Crystal record: BaMg4Ga2Al (P4/mmm)

BaMg4Ga2Al was built from BaMg4Ge2Si (P4/mmm) by replacing Ge by Ga, then replacing Si by Al.

Structure relaxed by r2SCAN in a DFT program. Relaxed separately: the hybrid HSE06, PBEsol and the machine-learned potential PET-OMAD-S.

Computing times, on virtual CPUs of a shared AMD EPYC server
Method | k-points | One run
r2SCAN | 8×8×4 | 60 s on 1 CPU
PBEsol | 8×8×4 | 35 s on 1 CPU
HSE06 | 7×7×3 | 32 s on 4 CPUs
PET-OMAD-S | n/a | under 1 s on 1 CPU
One run is the wall time to compute the 8-atom cell from scratch, at fixed geometry with those k-points, plus any analysis of its bands, orbitals and charges, which differs between methods.

HSE06 tends to make a metal's bands too wide and its moments too large, so a GGA is often nearer to measurement. The density of states is a broadened average over interpolated bands, and can be 20% or more from the value at the Fermi level itself.

The crystal is tetragonal (P4/mmm). Its primitive cell in extended XYZ format, in Å:
8
Lattice="4.7048 0 0 0 4.7048 0 0 0 9.0565" pbc="T T T"
Mg 0 2.352 2.907
Mg 0 2.352 6.149
Mg 2.352 0 2.907
Mg 2.352 0 6.149
Al 0 0 4.528
Ga 2.352 2.352 1.254
Ga 2.352 2.352 7.803
Ba 0 0 0

At 0 K, r2SCAN finds no imaginary vibration at the zone centre.

Property | Method and value
Formation energy (eV/atom) | r2SCAN gives −0.214, HSE06 gives −0.193, PBEsol gives −0.182, PET-OMAD-S gives −0.169
Volume per atom (Å³) | r2SCAN gives 25.06, HSE06 gives 25.24, PBEsol gives 24.53, PET-OMAD-S gives 24.58
Bulk modulus (GPa) | HSE06 gives 40, PBEsol gives 41, PET-OMAD-S gives 37
Density of states at E_F (states/eV per atom) | r2SCAN gives 0.45, HSE06 gives 0.42, PBEsol gives 0.47
Shear modulus (GPa) | PBEsol gives 27, PET-OMAD-S gives 23
Debye temperature from elasticity (K) | PBEsol gives 323, PET-OMAD-S gives 295
Highest phonon at Γ (cm⁻¹) | r2SCAN gives 292, HSE06 gives 288, PBEsol gives 291, PET-OMAD-S gives 279

It has no band gap in r2SCAN, and the states at the Fermi level are mainly Ga p and Al p. It has none in HSE06 either.